Relaxed structures: LaScGeO5

The amount of S in LaScGeO5 was varied, by putting it in place of one O atom (site 1 of 3) in cells of 48, 32 and 16 atoms. In each cell the atoms and the lattice relaxed.

LaScGeO5 (C2/c), relaxed in r2SCAN+rVV10:
{"group": "C2/c", "cell": {"a": 6.832, "b": 9.289, "c": 7.231, "beta": 111.42}, "sites": [["Ge", "4e", 0, 0.321, 0.25], ["La", "4e", 0, 0.3292, 0.75], ["O", "4e", 0, 0.0878, 0.75], ["O", "8f", 0.1123, 0.2118, 0.1166], ["O", "8f", 0.175, 0.4362, 0.4277], ["Sc", "4a", 0, 0, 0]]}

LaScGeO5 (C2/c), relaxed in HISS+SOC:
{"group": "C2/c", "cell": {"a": 6.854, "b": 9.265, "c": 7.259, "beta": 111.74}, "sites": [["Ge", "4e", 0, 0.3216, 0.25], ["La", "4e", 0, 0.3277, 0.75], ["O", "4e", 0, 0.0866, 0.75], ["O", "8f", 0.1097, 0.2131, 0.1169], ["O", "8f", 0.1754, 0.4374, 0.422], ["Sc", "4a", 0, 0, 0]]}

S substituting for O (site 1 of 3) in LaScGeO5 (C2/c), 3.33% S, relaxed in HSE06:
48
Lattice="-0.6168 -4.6668 -6.9507 -0.6168 4.6668 -6.9507 10.2771 -4.6668 -0.1238" pbc="T T T"
Sc 8.905 -4.782 -13.686
O 0.655 -0.647 -13.289
La 4.916 -3.029 -12.236
Ge 1.474 -1.752 -12.222
O 7.192 -2.692 -11.308
O 2.229 -0.623 -11.087
Sc 7.55 -4.609 -10.401
O 2.913 -4.064 -10.173
O 4.668 -1.956 -9.736
O -0.793 0.701 -9.721
O 8.023 -6.536 -9.484
Ge 3.486 -2.976 -8.915
O 3.681 0.837 -8.797
O 6.767 -3.83 -8.724
La 0.085 -1.297 -8.699
Ge 0.085 1.853 -8.699
La 6.883 -1.604 -8.61
O 2.425 -1.87 -8.038
O 5.78 -6.622 -7.785
O 9.19 -1.951 -7.837
O 0.963 0.701 -7.676
O 4.061 -4.041 -7.612
O 7.535 0.603 -7.348
Sc 2.898 0.058 -7.121
Sc 6.264 -4.681 -6.987
O 4.864 -0.6 -6.507
O 8.219 -5.29 -6.434
O 6.659 -2.707 -6.161
O 3.256 1.975 -6.213
O -0.178 -2.815 -5.978
La 2.286 -3.167 -5.741
O 2.179 -0.92 -5.503
Ge 8.974 -6.419 -5.299
O 5.532 -5.422 -5.285
Ge 5.532 -1.668 -5.285
O 8.886 -0.92 -5.067
La 8.779 -3.167 -4.83
O 0.966 1.852 -4.468
O 4.406 -2.707 -4.409
O 9.793 -5.313 -4.232
O 6.201 -0.6 -4.063
Sc 1.543 -0.115 -3.835
Sc 4.801 -4.681 -3.584
O 7.004 -4.041 -2.958
O 1.875 -1.951 -2.734
La 4.182 -1.604 -1.961
Ge 7.578 -2.976 -1.656
S 0.702 0.731 -1.748

S substituting for O (site 1 of 3) in LaScGeO5 (C2/c), 3.33% S, relaxed in PBEsol:
48
Lattice="-0.6222 -4.6586 -6.9124 -0.6222 4.6586 -6.9124 10.2093 -4.6586 -0.1091" pbc="T T T"
Sc 8.821 -4.771 -13.594
O 0.636 -0.642 -13.239
La 4.867 -3.031 -12.16
Ge 1.446 -1.747 -12.146
O 7.114 -2.691 -11.23
O 2.184 -0.608 -10.989
Sc 7.483 -4.597 -10.328
O 2.889 -4.057 -10.15
O 4.638 -1.947 -9.69
O -0.799 0.694 -9.688
O 7.97 -6.518 -9.428
Ge 3.45 -2.975 -8.864
O 6.688 -3.811 -8.672
O 3.667 0.848 -8.736
La 0.073 -1.3 -8.65
Ge 0.073 1.855 -8.65
La 6.809 -1.59 -8.537
O 2.386 -1.859 -7.98
O 9.097 -1.948 -7.762
O 5.718 -6.606 -7.719
O 0.945 0.694 -7.611
O 4.016 -4.047 -7.546
O 7.466 0.602 -7.258
Sc 2.872 0.061 -7.081
Sc 6.216 -4.673 -6.94
O 4.847 -0.601 -6.504
O 8.171 -5.266 -6.419
O 3.241 1.967 -6.179
O 6.624 -2.712 -6.127
O -0.162 -2.806 -5.968
La 2.267 -3.167 -5.706
O 2.175 -0.927 -5.469
Ge 8.909 -6.406 -5.263
O 5.489 -5.419 -5.248
Ge 5.489 -1.666 -5.248
O 8.802 -0.927 -5.027
La 8.71 -3.167 -4.79
O 4.354 -2.712 -4.369
O 0.93 1.853 -4.419
O 9.72 -5.301 -4.169
O 6.131 -0.601 -3.992
Sc 1.535 -0.113 -3.814
Sc 4.762 -4.673 -3.556
O 6.961 -4.047 -2.95
O 1.88 -1.948 -2.733
La 4.169 -1.59 -1.959
S 0.695 0.722 -1.737
Ge 7.528 -2.975 -1.632

S substituting for O (site 1 of 3) in LaScGeO5 (C2/c), 3.33% S, relaxed in r2SCAN:
48
Lattice="-0.6277 -4.679 -6.938 -0.6277 4.679 -6.938 10.2688 -4.679 -0.1066" pbc="T T T"
Sc 8.876 -4.787 -13.646
O 0.646 -0.651 -13.272
La 4.892 -3.046 -12.204
Ge 1.458 -1.755 -12.191
O 7.164 -2.695 -11.267
O 2.201 -0.633 -11.033
Sc 7.524 -4.626 -10.367
O 2.9 -4.063 -10.158
O 4.657 -1.957 -9.708
O -0.809 0.707 -9.713
O 8.001 -6.555 -9.459
Ge 3.476 -2.982 -8.886
O 3.671 0.844 -8.767
O 6.74 -3.835 -8.703
La 0.071 -1.307 -8.681
Ge 0.071 1.853 -8.681
La 6.875 -1.602 -8.603
O 2.41 -1.876 -8.01
O 5.754 -6.636 -7.762
O 9.175 -1.969 -7.78
O 4.055 -4.05 -7.58
O 0.952 0.707 -7.65
O 7.511 0.616 -7.311
Sc 2.887 0.053 -7.103
Sc 6.237 -4.69 -6.969
O 4.853 -0.611 -6.496
O 8.21 -5.312 -6.437
O 3.247 1.984 -6.202
O 6.645 -2.717 -6.146
O -0.184 -2.819 -5.968
La 2.27 -3.174 -5.687
O 2.168 -0.921 -5.485
Ge 8.953 -6.434 -5.278
O 5.519 -5.438 -5.266
Ge 5.519 -1.676 -5.266
O 8.871 -0.921 -5.046
La 8.768 -3.174 -4.844
O 0.954 1.86 -4.456
O 4.393 -2.717 -4.386
O 9.765 -5.33 -4.197
O 6.186 -0.611 -4.035
Sc 1.535 -0.108 -3.824
Sc 4.802 -4.69 -3.562
O 6.984 -4.05 -2.952
O 1.864 -1.969 -2.752
La 4.163 -1.602 -1.929
S 0.699 0.727 -1.743
Ge 7.562 -2.982 -1.645

S substituting for O (site 1 of 3) in LaScGeO5 (C2/c), 3.33% S, relaxed in r2SCAN+rVV10:
48
Lattice="-0.6354 -4.6732 -6.9044 -0.6354 4.6732 -6.9044 10.2142 -4.6732 -0.0899" pbc="T T T"
Sc 8.806 -4.78 -13.562
O 0.632 -0.658 -13.225
La 4.846 -3.051 -12.135
Ge 1.431 -1.753 -12.127
O 7.1 -2.693 -11.2
O 2.154 -0.636 -10.952
Sc 7.465 -4.621 -10.302
O 2.876 -4.051 -10.119
O 4.623 -1.951 -9.653
O -0.817 0.713 -9.679
O 7.948 -6.543 -9.401
Ge 3.444 -2.977 -8.836
O 6.679 -3.822 -8.654
O 3.649 0.852 -8.712
La 6.827 -1.589 -8.555
La 0.057 -1.299 -8.638
Ge 0.057 1.854 -8.638
O 2.38 -1.87 -7.965
O 5.705 -6.624 -7.713
O 9.109 -1.97 -7.713
O 0.931 0.713 -7.597
O 4.018 -4.043 -7.527
O 7.453 0.623 -7.247
Sc 2.863 0.052 -7.064
Sc 6.191 -4.683 -6.928
O 4.828 -0.618 -6.472
O 8.174 -5.309 -6.414
O 3.228 1.98 -6.166
O 6.607 -2.718 -6.108
O -0.183 -2.82 -5.936
La 2.246 -3.176 -5.64
O 2.151 -0.923 -5.455
Ge 8.897 -6.427 -5.239
O 5.482 -5.434 -5.231
Ge 5.482 -1.678 -5.231
O 8.813 -0.923 -5.007
La 8.717 -3.176 -4.821
O 4.357 -2.718 -4.354
O 0.933 1.853 -4.436
O 9.696 -5.332 -4.141
O 6.136 -0.618 -3.989
Sc 1.522 -0.107 -3.804
Sc 4.772 -4.683 -3.533
O 6.945 -4.043 -2.935
O 1.855 -1.97 -2.748
La 4.137 -1.589 -1.907
S 0.692 0.729 -1.734
Ge 7.52 -2.977 -1.625

S substituting for O (site 1 of 3) in LaScGeO5 (C2/c), 3.33% S, relaxed in HISS+SOC:
48
Lattice="-0.6204 -4.6597 -6.9207 -0.6204 4.6597 -6.9207 10.2338 -4.6597 -0.1141" pbc="T T T"
Sc 8.857 -4.774 -13.62
O 0.644 -0.654 -13.226
La 4.884 -3.031 -12.178
Ge 1.459 -1.752 -12.167
O 7.156 -2.685 -11.252
O 2.207 -0.635 -11.034
Sc 7.505 -4.605 -10.347
O 2.894 -4.046 -10.12
O 4.64 -1.953 -9.685
O -0.802 0.709 -9.673
O 7.975 -6.53 -9.432
Ge 3.469 -2.967 -8.871
O 3.663 0.837 -8.753
O 6.725 -3.822 -8.682
La 0.077 -1.295 -8.66
Ge 0.077 1.849 -8.66
La 6.852 -1.595 -8.575
O 2.413 -1.87 -8.003
O 5.748 -6.612 -7.75
O 9.155 -1.951 -7.79
O 4.043 -4.026 -7.579
O 0.957 0.709 -7.648
O 7.494 0.614 -7.315
Sc 2.883 0.054 -7.088
Sc 6.221 -4.67 -6.954
O 4.841 -0.611 -6.471
O 8.182 -5.295 -6.401
O 3.233 1.975 -6.183
O 6.621 -2.702 -6.125
O -0.188 -2.811 -5.947
La 2.269 -3.165 -5.696
O 2.167 -0.916 -5.477
Ge 8.93 -6.412 -5.268
O 5.504 -5.414 -5.257
Ge 5.504 -1.67 -5.257
O 8.842 -0.916 -5.038
La 8.74 -3.165 -4.818
O 0.963 1.849 -4.453
O 4.388 -2.702 -4.389
O 9.744 -5.314 -4.209
O 6.168 -0.611 -4.043
Sc 1.532 -0.115 -3.815
Sc 4.788 -4.67 -3.56
O 6.966 -4.026 -2.935
O 1.854 -1.951 -2.725
La 4.157 -1.595 -1.939
S 0.698 0.73 -1.74
Ge 7.54 -2.967 -1.643

S substituting for O (site 1 of 3) in LaScGeO5 (C2/c), 5% S, relaxed in HSE06:
32
Lattice="6.8463 0 -0.1354 -0.5636 -4.6833 -7.0538 -0.5636 4.6833 -7.0538" pbc="T T T"
Sc 5.587 -0.119 -13.947
O 4.937 -0.892 -12.275
O 2.245 -0.606 -11.251
Sc 4.198 0.049 -10.634
O -0.679 0.706 -9.908
O 1.318 2.744 -9.803
O 4.69 -1.885 -9.74
Ge 3.574 -2.968 -8.902
O 3.574 0.845 -8.902
La 3.574 3.054 -8.902
La 0.151 -1.273 -8.834
Ge 0.151 1.849 -8.834
O 2.459 -1.885 -8.063
O 5.831 2.744 -8
O 0.982 0.706 -7.76
O 4.065 -4.057 -7.582
Sc 2.951 0.049 -7.169
O 4.904 -0.606 -6.553
O 1.314 4.018 -6.457
O 3.295 1.975 -6.262
O -0.146 -2.84 -6.07
La 2.287 -3.159 -5.757
O 2.212 -0.892 -5.529
Ge 5.601 -1.751 -5.4
Ge 2.112 2.933 -5.349
La 5.426 1.524 -4.993
O 4.418 -2.708 -4.488
O 1.012 1.843 -4.544
O 6.399 -0.665 -4.293
Sc 1.562 -0.119 -3.857
O 3.648 0.627 -3.168
S 0.715 0.761 -1.78

S substituting for O (site 1 of 3) in LaScGeO5 (C2/c), 5% S, relaxed in PBEsol:
32
Lattice="6.8047 0 -0.1286 -0.5662 -4.6747 -7.011 -0.5662 4.6747 -7.011" pbc="T T T"
Sc 5.526 -0.112 -13.86
O 4.897 -0.898 -12.194
O 2.207 -0.587 -11.156
Sc 4.161 0.05 -10.566
O -0.681 0.696 -9.872
O 1.317 2.735 -9.764
O 4.664 -1.881 -9.69
Ge 3.545 -2.971 -8.844
La 0.143 -1.277 -8.78
O 3.545 0.848 -8.844
Ge 0.143 1.844 -8.78
La 3.545 3.053 -8.844
O 2.426 -1.881 -7.999
O 5.773 2.735 -7.925
O 0.967 0.696 -7.688
O 4.033 -4.066 -7.51
Sc 2.93 0.05 -7.123
O 4.883 -0.587 -6.532
O 1.306 4.018 -6.453
O 3.287 1.974 -6.238
O -0.138 -2.832 -6.051
La 2.261 -3.157 -5.708
O 2.194 -0.898 -5.495
Ge 5.562 -1.741 -5.358
Ge 2.094 2.934 -5.319
La 5.395 1.518 -4.97
O 0.99 1.843 -4.497
O 4.37 -2.701 -4.44
O 6.351 -0.657 -4.224
Sc 1.564 -0.112 -3.828
O 3.624 0.609 -3.168
S 0.709 0.756 -1.769

S substituting for O (site 1 of 3) in LaScGeO5 (C2/c), 5% S, relaxed in r2SCAN:
32
Lattice="6.842 0 -0.1225 -0.5761 -4.6964 -7.0365 -0.5761 4.6964 -7.0365" pbc="T T T"
Sc 5.553 -0.112 -13.904
O 4.908 -0.893 -12.236
O 2.214 -0.617 -11.192
Sc 4.177 0.046 -10.595
O -0.695 0.714 -9.897
O 1.298 2.74 -9.797
O 4.672 -1.891 -9.711
Ge 3.556 -2.976 -8.872
O 3.556 0.851 -8.872
La 3.556 3.07 -8.872
La 0.135 -1.282 -8.811
Ge 0.135 1.851 -8.811
O 2.44 -1.891 -8.034
O 5.814 2.74 -7.947
O 0.965 0.714 -7.725
O 4.054 -4.066 -7.548
Sc 2.935 0.046 -7.149
O 4.898 -0.617 -6.552
O 1.31 4.027 -6.448
O 3.286 1.985 -6.252
O -0.156 -2.846 -6.056
La 2.265 -3.168 -5.704
O 2.205 -0.893 -5.508
Ge 5.584 -1.754 -5.376
Ge 2.105 2.943 -5.332
La 5.424 1.529 -5.004
O 4.402 -2.711 -4.456
O 1.002 1.85 -4.529
O 6.379 -0.669 -4.26
Sc 1.56 -0.112 -3.84
O 3.634 0.631 -3.16
S 0.711 0.761 -1.774

S substituting for O (site 1 of 3) in LaScGeO5 (C2/c), 5% S, relaxed in r2SCAN+rVV10:
32
Lattice="6.8057 0 -0.1107 -0.5846 -4.691 -6.9985 -0.5846 4.691 -6.9985" pbc="T T T"
Sc 5.496 -0.109 -13.819
O 4.856 -0.896 -12.16
O 2.167 -0.62 -11.106
Sc 4.136 0.046 -10.528
O -0.702 0.719 -9.859
O 1.281 2.733 -9.754
O 4.637 -1.886 -9.651
Ge 3.523 -2.972 -8.817
La 0.12 -1.276 -8.762
O 3.523 0.858 -8.817
Ge 0.12 1.849 -8.762
La 3.523 3.077 -8.817
O 2.409 -1.886 -7.983
O 5.765 2.733 -7.881
O 0.942 0.719 -7.665
O 4.019 -4.06 -7.49
Sc 2.91 0.046 -7.107
O 4.879 -0.62 -6.529
O 1.302 4.017 -6.429
O 3.268 1.983 -6.216
O -0.161 -2.846 -6.022
La 2.236 -3.17 -5.65
O 2.189 -0.896 -5.474
Ge 5.543 -1.751 -5.336
Ge 2.087 2.94 -5.3
La 5.394 1.521 -4.986
O 0.986 1.845 -4.503
O 4.362 -2.708 -4.42
O 6.328 -0.674 -4.208
Sc 1.55 -0.109 -3.815
O 3.612 0.631 -3.146
S 0.705 0.764 -1.763

S substituting for O (site 1 of 3) in LaScGeO5 (C2/c), 5% S, relaxed in HISS+SOC:
32
Lattice="6.8202 0 -0.1292 -0.5672 -4.676 -7.0234 -0.5672 4.676 -7.0234" pbc="T T T"
Sc 5.552 -0.117 -13.884
O 4.906 -0.889 -12.218
O 2.225 -0.62 -11.198
Sc 4.175 0.047 -10.582
O -0.686 0.717 -9.861
O 1.297 2.738 -9.761
O 4.662 -1.884 -9.69
Ge 3.554 -2.959 -8.86
O 3.554 0.843 -8.86
La 3.554 3.054 -8.86
La 0.144 -1.271 -8.795
Ge 0.144 1.847 -8.795
O 2.445 -1.884 -8.03
O 5.811 2.738 -7.959
O 0.973 0.717 -7.73
O 4.047 -4.041 -7.552
Sc 2.932 0.047 -7.138
O 4.882 -0.62 -6.522
O 1.306 4.004 -6.422
O 3.274 1.975 -6.233
O -0.156 -2.836 -6.039
La 2.271 -3.157 -5.717
O 2.202 -0.889 -5.502
Ge 5.575 -1.751 -5.371
Ge 2.1 2.925 -5.326
La 5.403 1.519 -4.98
O 4.401 -2.701 -4.464
O 1.01 1.84 -4.529
O 6.368 -0.672 -4.275
Sc 1.555 -0.117 -3.836
O 3.628 0.635 -3.145
S 0.711 0.761 -1.772

S substituting for O (site 1 of 3) in LaScGeO5 (C2/c), 10% S, relaxed in HSE06:
16
Lattice="3.4263 -4.7321 -0.1123 3.4263 4.7321 -0.1123 -2.9498 0 7.4129" pbc="T T T"
Sc 3.339 4.671 0.103
O 1.913 -0.654 0.654
O 3.816 -2.86 0.912
Ge 2.689 -1.799 1.741
La 2.689 1.487 1.741
O 2.689 3.767 1.741
O 1.562 -2.86 2.57
O 3.464 -0.654 2.828
Sc 2.039 4.671 3.379
O 0.606 0.704 4.209
O 2.367 2.829 4.508
S 1.214 -3.94 5.447
La 1.214 -1.293 5.447
Ge 1.214 1.861 5.447
O 0.061 2.829 6.387
O 1.822 0.704 6.686

S substituting for O (site 1 of 3) in LaScGeO5 (C2/c), 10% S, relaxed in PBEsol:
16
Lattice="3.3993 -4.7265 -0.1034 3.3993 4.7265 -0.1034 -2.9094 0 7.3528" pbc="T T T"
Sc 3.3 4.673 0.11
O 1.908 -0.64 0.622
O 3.8 -2.852 0.89
Ge 2.672 -1.785 1.735
La 2.672 1.481 1.735
O 2.672 3.749 1.735
O 1.544 -2.852 2.579
O 3.436 -0.64 2.848
Sc 2.044 4.673 3.36
O 0.624 0.692 4.15
O 2.377 2.824 4.465
S 1.217 -3.94 5.411
La 1.217 -1.301 5.411
Ge 1.217 1.853 5.411
O 0.057 2.824 6.358
O 1.81 0.692 6.672

S substituting for O (site 1 of 3) in LaScGeO5 (C2/c), 10% S, relaxed in r2SCAN:
16
Lattice="3.4195 -4.7502 -0.1018 3.4195 4.7502 -0.1018 -2.9225 0 7.3748" pbc="T T T"
Sc 3.329 4.691 0.111
O 1.92 -0.667 0.637
O 3.814 -2.869 0.908
Ge 2.689 -1.805 1.742
La 2.689 1.489 1.742
O 2.689 3.775 1.742
O 1.564 -2.869 2.576
O 3.458 -0.667 2.847
Sc 2.048 4.691 3.373
O 0.628 0.716 4.174
O 2.38 2.84 4.489
S 1.228 -3.949 5.429
La 1.228 -1.299 5.429
Ge 1.228 1.868 5.429
O 0.075 2.84 6.369
O 1.827 0.716 6.684

S substituting for O (site 1 of 3) in LaScGeO5 (C2/c), 10% S, relaxed in r2SCAN+rVV10:
16
Lattice="3.3937 -4.7506 -0.0895 3.3937 4.7506 -0.0895 -2.8754 0 7.3207" pbc="T T T"
Sc 3.303 4.691 0.122
O 1.924 -0.678 0.617
O 3.796 -2.875 0.912
Ge 2.675 -1.808 1.741
La 2.675 1.476 1.741
O 2.675 3.763 1.741
O 1.553 -2.875 2.57
O 3.426 -0.678 2.865
Sc 2.047 4.691 3.36
O 0.655 0.726 4.131
O 2.387 2.848 4.469
S 1.237 -3.937 5.401
La 1.237 -1.287 5.401
Ge 1.237 1.871 5.401
O 0.087 2.848 6.333
O 1.82 0.726 6.671

S substituting for O (site 1 of 3) in LaScGeO5 (C2/c), 10% S, relaxed in HISS+SOC:
16
Lattice="3.4132 -4.7256 -0.1088 3.4132 4.7256 -0.1088 -2.9323 0 7.3763" pbc="T T T"
Sc 3.326 4.664 0.103
O 1.907 -0.667 0.656
O 3.797 -2.856 0.911
Ge 2.68 -1.801 1.735
La 2.68 1.482 1.735
O 2.68 3.762 1.735
O 1.563 -2.856 2.559
O 3.453 -0.667 2.814
Sc 2.035 4.664 3.367
O 0.607 0.716 4.193
O 2.357 2.826 4.494
S 1.214 -3.931 5.423
La 1.214 -1.29 5.423
Ge 1.214 1.862 5.423
O 0.071 2.826 6.352
O 1.821 0.716 6.654
